Sn2S2SeTe (P3m1)

The starting structure is that of SnS2 (P6_3mc), with 1/4 of the S replaced by Se and 1/4 of the S replaced by Te in one ordered arrangement.

How was it computed?
VASP relaxed the cell in PBE+D3(BJ), with PBE PAW potentials (S, Se, Sn_d, Te), a 450 eV cutoff, Gaussian smearing of 0.1 eV.

Computing times, on virtual CPUs of a shared server
Method | k-points | One run
PBE+D3(BJ) (VASP) | 11×11×3 | 88 s on 1 CPU
r2SCAN+rVV10 (VASP) | 11×11×3 | 6.7 min on 1 CPU
One run is the wall time to compute the 6-atom cell from scratch, at fixed geometry with those k-points, plus any analysis of its bands, orbitals and charges, which differs between methods.

The density of states is a broadened average over interpolated bands, and can be 20% or more from the value at the Fermi level itself. The formation energy's elemental references include the S8 molecule.

Where are the atoms?
The crystal is trigonal, P3m1 (No. 156), with a = 3.800 Å, c = 12.041 Å. Its sites are S 1c (2/3, 1/3, 0.2339), 1a (0, 0, 0.0073); Se 1b (1/3, 2/3, 0.7533); Sn 1b (1/3, 2/3, 0.3531), 1c (2/3, 1/3, 0.8878); Te 1a (0, 0, 0.5146).

What is known of its stability?
At 0 K, local-orbital PBE+D3 in the program CP2K finds no imaginary vibration at the zone centre.

What does the calculation predict?
Formation energy (eV/atom): PBE+D3(BJ) gives −0.335
Volume per atom (Å³): PBE+D3(BJ) gives 25.09
Density of states at E_F (states/eV per atom): PBE+D3(BJ) gives 0.24

It has no band gap in PBE+D3(BJ), and the states at the Fermi level are mainly Te p, Sn s and S p.